Relaxed structures: InLiO

The outermost plane of In on both faces of a (110) film of InLiO was replaced by Ag, Au or Tl. The film has 12 atoms in its cell. They relaxed, at the in-plane lattice that an earlier step gave it.

A (110) film of InLiO, about 9 Å thick (on the ordered crystal's own axes), relaxed in PBE (VASP):
12
Lattice="4.5169 0 0 0 4.2852 0 0 0 19.4235" pbc="T T F"
O 2.258 1.071 6.195
In 0 1.071 6.355
Li 2.258 3.214 6.645
In 0 3.214 8.577
O 2.258 3.214 8.621
Li 2.258 1.071 8.772
Li 2.258 3.214 10.651
In 0 1.071 10.846
O 2.258 1.071 10.803
Li 2.258 1.071 12.779
In 0 3.214 13.069
O 2.258 3.214 13.228

A (110) film of InLiO, about 9 Å thick (on the ordered crystal's own axes), with Ag for the outermost In, relaxed in PBE (VASP):
12
Lattice="4.5169 0 0 0 4.2852 0 0 0 20.0292" pbc="T T F"
Ag 0 1.071 6.426
O 2.258 1.071 6.361
Li 2.258 3.214 6.569
Li 2.258 1.071 8.257
O 2.258 3.214 8.508
In 0 3.214 8.945
In 0 1.071 11.085
O 2.258 1.071 11.521
Li 2.258 3.214 11.772
Li 2.258 1.071 13.461
Ag 0 3.214 13.603
O 2.258 3.214 13.668

A (110) film of InLiO, about 9 Å thick (on the ordered crystal's own axes), with Au for the outermost In, relaxed in PBE (VASP):
12
Lattice="4.5169 0 0 0 4.2852 0 0 0 20.0292" pbc="T T F"
O 2.258 1.071 6.795
Au 0 1.071 6.947
Li 2.258 3.214 6.914
Li 2.258 1.071 8.823
In 0 3.214 8.929
O 2.258 3.214 8.867
In 0 1.071 11.1
O 2.258 1.071 11.162
Li 2.258 3.214 11.206
Li 2.258 1.071 13.115
Au 0 3.214 13.083
O 2.258 3.214 13.235

A (110) film of InLiO, about 9 Å thick (on the ordered crystal's own axes), with Tl for the outermost In, relaxed in PBE (VASP):
12
Lattice="4.5169 0 0 0 4.2852 0 0 0 20.0292" pbc="T T F"
O 2.258 1.071 6.423
Tl 0 1.071 6.554
Li 2.258 3.214 6.911
In 0 3.214 8.91
O 2.258 3.214 8.893
Li 2.258 1.071 9.067
Li 2.258 3.214 10.963
In 0 1.071 11.119
O 2.258 1.071 11.136
Li 2.258 1.071 13.118
Tl 0 3.214 13.475
O 2.258 3.214 13.606
